Relaxed structures: Ag3In3SnSb

In Ag3In3SnSb, every Sn atom was replaced by Ga, Pb or Bi. Each began in the structure of Ag3In3SnSb, and the atoms and the lattice relaxed within its symmetry.

Ag3In3GaSb (Pm), unstable to distortion according to a learned potential, relaxed in PBE (VASP):
{"group": "Pm", "cell": {"a": 5.765, "b": 4.471, "c": 7.343, "beta": 92.44}, "sites": [["Ag", "1a", 0.4594, 0, 0.6789], ["Ag", "1b", 0.7531, 0.5, 0.8103], ["Ag", "1b", 0.9725, 0.5, 0.2082], ["Ga", "1b", 0.6049, 0.5, 0.4312], ["In", "1a", 0.2778, 0, 0.2862], ["In", "1a", 0.7109, 0, 0.0683], ["In", "1b", 0.2571, 0.5, 0.8973], ["Sb", "1a", 0.9644, 0, 0.6196]]}

Ag3In3PbSb (Pm), relaxed in PBE (VASP):
{"group": "Pm", "cell": {"a": 5.694, "b": 4.612, "c": 7.734, "beta": 90.79}, "sites": [["Ag", "1a", 0.4823, 0, 0.7019], ["Ag", "1b", 0.778, 0.5, 0.8128], ["Ag", "1b", 0.9739, 0.5, 0.1724], ["In", "1a", 0.2208, 0, 0.2875], ["In", "1a", 0.6928, 0, 0.0689], ["In", "1b", 0.28, 0.5, 0.8927], ["Pb", "1b", 0.5873, 0.5, 0.4266], ["Sb", "1a", 0.985, 0, 0.6373]]}

Ag3In3BiSb (Pm), relaxed in PBE (VASP):
{"group": "Pm", "cell": {"a": 5.76, "b": 4.56, "c": 7.752, "beta": 93.67}, "sites": [["Ag", "1a", 0.4891, 0, 0.702], ["Ag", "1b", 0.0535, 0.5, 0.1749], ["Ag", "1b", 0.2093, 0.5, 0.8066], ["Bi", "1b", 0.4495, 0.5, 0.4316], ["In", "1a", 0.3129, 0, 0.0688], ["In", "1a", 0.79, 0, 0.2755], ["In", "1b", 0.7168, 0.5, 0.897], ["Sb", "1a", 0.979, 0, 0.6436]]}

Ag3In3GaSb (Pm), held on the lattice of Ag3In3SnSb, relaxed in r2SCAN (VASP):
{"group": "Pm", "cell": {"a": 5.666, "b": 4.545, "c": 7.437, "beta": 90.7}, "sites": [["Ag", "1a", 0.5039, 0, 0.6403], ["Ag", "1b", 0.746, 0.5, 0.8123], ["Ag", "1b", 0.9607, 0.5, 0.1893], ["Ga", "1b", 0.6071, 0.5, 0.4255], ["In", "1a", 0.2297, 0, 0.2981], ["In", "1a", 0.686, 0, 0.0798], ["In", "1b", 0.2636, 0.5, 0.893], ["Sb", "1a", 0.003, 0, 0.6616]]}

Ag3In3GaSb (Pm), held on the lattice of Ag3In3SnSb, relaxed in PBE (VASP):
{"group": "Pm", "cell": {"a": 5.807, "b": 4.487, "c": 7.619, "beta": 92.86}, "sites": [["Ag", "1a", 0.4613, 0, 0.6733], ["Ag", "1b", 0.7489, 0.5, 0.8121], ["Ag", "1b", 0.9735, 0.5, 0.1917], ["Ga", "1b", 0.6339, 0.5, 0.4315], ["In", "1a", 0.2664, 0, 0.2986], ["In", "1a", 0.6953, 0, 0.0681], ["In", "1b", 0.2559, 0.5, 0.8926], ["Sb", "1a", 0.9648, 0, 0.6322]]}
